Mo4TeS7 (R3m)

This crystal was modelled from MoS2 (R3m) by replacing 12.5% of the S by Te in an ordered pattern.

Method
We optimised the atoms and lattice with plane-wave r2SCAN+rVV10 in VASP, keeping the symmetry. We then ran the hybrid HSE06 (VASP) on the result. For comparison we relaxed it with rev-vdW-DF2 (VASP).

Computing times, on virtual CPUs of a shared Intel Xeon server
Method | k-points | One run
r2SCAN+rVV10 (VASP) | 5×5×5 | 4.1 min on 4 CPUs
rev-vdW-DF2 (VASP) | 5×5×5 | 2.5 min on 6 CPUs
HSE06 (VASP) | 3×3×3 | 7.4 min on 8 CPUs
One run is the wall time to compute the 12-atom cell from scratch, at fixed geometry with those k-points, plus any analysis of its bands, orbitals and charges, which differs between methods.

Spin-orbit coupling is left out of the properties listed below, though the crystal holds Te. The formation energy's elemental references include the S8 molecule.

Structure
The crystal is trigonal (R3m). Its primitive cell in extended XYZ format, in Å:
12
Lattice="6.4262 0 0 3.2131 -5.5652 0 0 -3.7101 -6.4497" pbc="T T T"
Te 3.213 -5.565 -4.549
S 4.817 -8.349 -4.94
S 6.426 -5.562 -4.94
S 8.035 -8.349 -4.94
S 6.426 -1.855 -1.584
S 8.032 -4.638 -1.584
S 3.213 -1.855 -1.536
S 4.82 -4.638 -1.584
Mo 3.213 -5.565 -0.037
Mo 8.009 -2.796 -0.035
Mo 6.426 -5.538 -0.035
Mo 4.843 -2.796 -0.035

Stability
Its r2SCAN+rVV10 energy of mixing from MoS2 and MoTe2 in the R3m structure is +13 meV/atom.

Properties
Property | Method and value
Band gap (eV) | r2SCAN+rVV10 gives 1.02, HSE06 gives 1.47, rev-vdW-DF2 gives 0.86
Formation energy (eV/atom) | r2SCAN+rVV10 gives −0.951, rev-vdW-DF2 gives −0.929
Volume per atom (Å³) | r2SCAN+rVV10 gives 19.22, rev-vdW-DF2 gives 18.98
Harmonic-mean electron mass (m_e) | r2SCAN+rVV10 gives 0.695, rev-vdW-DF2 gives 0.660

In r2SCAN+rVV10 the gap is indirect; the valence edge is mainly Mo d and S p; the conduction edge is mainly Mo d.